Orthorhombic ScZn2GaAl from first principles

This crystal was built from LaZn2GaAl (Imm2) by replacing La by Sc.

We optimised the atoms and lattice with plane-wave PBEsol in our DFT code, keeping the symmetry. For comparison we relaxed it with the hybrid HSE06 (our DFT code), the machine-learned potential PET-OMat-S and r2SCAN (our DFT code).

Computing times, on virtual CPUs of a shared Intel Xeon server
Method | k-points | One run
PBEsol (our DFT code) | 9×9×9 | 1.7 min on 1 CPU
rMS-RPBEl (VASP) | 9×9×9 | not given
r2SCAN (our DFT code) | 9×9×9 | 2 min on 1 CPU
HSE06 (our DFT code) | 7×7×7 | 2.1 min on 16 CPUs
PET-OMat-S | n/a | under 1 s on 1 CPU
One run is the wall time to compute the 5-atom cell from scratch, at fixed geometry with those k-points, plus any analysis of its bands, orbitals and charges, which differs between methods.

HSE06 tends to make a metal's bands too wide and its moments too large, so a GGA is often nearer to measurement. The density of states is a broadened average over interpolated bands, and can be 20% or more from the value at the Fermi level itself.

The crystal is orthorhombic (Imm2). Its primitive cell in extended XYZ format, in Å:
5
Lattice="-3.8777 0 0 0 3.9165 0 1.9388 -1.9582 -5.4707" pbc="T T T"
Al -1.939 0 -2.743
Zn -1.939 1.958 -1.22
Zn 0 1.958 -2.78
Ga 0 0 -4.376
Sc -1.939 1.958 -5.448

At 0 K, PBEsol finds no imaginary vibration at the zone centre.

Property | Method and value
Formation energy (eV/atom) | PBEsol gives −0.329, HSE06 gives −0.326, PET-OMat-S gives −0.301, r2SCAN gives −0.361
Volume per atom (Å³) | PBEsol gives 16.62, HSE06 gives 17.27, PET-OMat-S gives 17.44, r2SCAN gives 16.88
Bulk modulus (GPa) | PET-OMat-S gives 80, r2SCAN gives 91
Density of states at E_F (states/eV per atom) | PBEsol gives 0.25, HSE06 gives 0.20, r2SCAN gives 0.23
Shear modulus (GPa) | PET-OMat-S gives 40, r2SCAN gives 55
Debye temperature from elasticity (K) | PET-OMat-S gives 356, r2SCAN gives 413
Highest phonon at Γ (cm⁻¹) | PBEsol gives 301, PET-OMat-S gives 281, r2SCAN gives 298

It has no band gap in PBEsol. It has none in HSE06 either.